Relaxed structures: BeO

In BeO, every O atom was replaced by S, Se or Te. Each began in the structure of BeO, and the atoms and the lattice relaxed within its symmetry.

BeS (P63mc), relaxed in PBE+D3(BJ) (ABINIT):
{"group": "P6_3mc", "cell": {"a": 3.395, "c": 5.6}, "sites": [["Be", "2b", "1/3", "2/3", 0.0019], ["S", "2b", "1/3", "2/3", 0.3756]]}

BeSe (P63mc), relaxed in PBEsol (Quantum ESPRESSO):
{"group": "P6_3mc", "cell": {"a": 3.611, "c": 5.958}, "sites": [["Be", "2b", "1/3", "2/3", 0.0019], ["Se", "2b", "1/3", "2/3", 0.3756]]}

BeSe (P63mc), relaxed in PBE+D3(BJ) (ABINIT):
{"group": "P6_3mc", "cell": {"a": 3.601, "c": 5.944}, "sites": [["Be", "2b", "1/3", "2/3", 0.0019], ["Se", "2b", "1/3", "2/3", 0.3756]]}

BeTe (P63mc), relaxed in PBE+D3(BJ) (ABINIT):
{"group": "P6_3mc", "cell": {"a": 3.933, "c": 6.501}, "sites": [["Be", "2b", "1/3", "2/3", 0.0021], ["Te", "2b", "1/3", "2/3", 0.3754]]}
